Relaxed structures: Cu2ZrP2

A uniaxial stress strained Cu2ZrP2 along [0001]. Positive strain is tensile. Indices refer to the conventional cell of the ordered crystal (P-3m1). The atoms and the rest of the lattice relaxed, so that the only stress is the imposed one.

Cu2ZrP2 (P-3m1), -2.4% uniaxial strain along [0001], relaxed in PBEsol (Quantum ESPRESSO) (doubtful):
{"group": "P-3m1", "cell": {"a": 3.797, "c": 5.938}, "sites": [["Cu", "2d", "1/3", "2/3", 0.647], ["P", "2d", "1/3", "2/3", 0.2532], ["Zr", "1a", 0, 0, 0]]}

Cu2ZrP2 (P-3m1), -1.2% uniaxial strain along [0001], relaxed in PBEsol (Quantum ESPRESSO) (doubtful):
{"group": "P-3m1", "cell": {"a": 3.784, "c": 6.011}, "sites": [["Cu", "2d", "1/3", "2/3", 0.6444], ["P", "2d", "1/3", "2/3", 0.253], ["Zr", "1a", 0, 0, 0]]}

Cu2ZrP2 (P-3m1), +1.2% uniaxial strain along [0001], relaxed in PBEsol (Quantum ESPRESSO) (doubtful):
{"group": "P-3m1", "cell": {"a": 3.761, "c": 6.157}, "sites": [["Cu", "2d", "1/3", "2/3", 0.6397], ["P", "2d", "1/3", "2/3", 0.2524], ["Zr", "1a", 0, 0, 0]]}

Cu2ZrP2 (P-3m1), +2.4% uniaxial strain along [0001], relaxed in PBEsol (Quantum ESPRESSO) (doubtful):
{"group": "P-3m1", "cell": {"a": 3.746, "c": 6.23}, "sites": [["Cu", "2d", "1/3", "2/3", 0.6373], ["P", "2d", "1/3", "2/3", 0.252], ["Zr", "1a", 0, 0, 0]]}

Cu2ZrP2 (P-3m1), +2.4% uniaxial strain along [0001], other dimensions held, relaxed in PBEsol (Quantum ESPRESSO) (doubtful):
{"group": "P-3m1", "cell": {"a": 3.773, "c": 6.23}, "sites": [["Cu", "2d", "1/3", "2/3", 0.6389], ["P", "2d", "1/3", "2/3", 0.2521], ["Zr", "1a", 0, 0, 0]]}
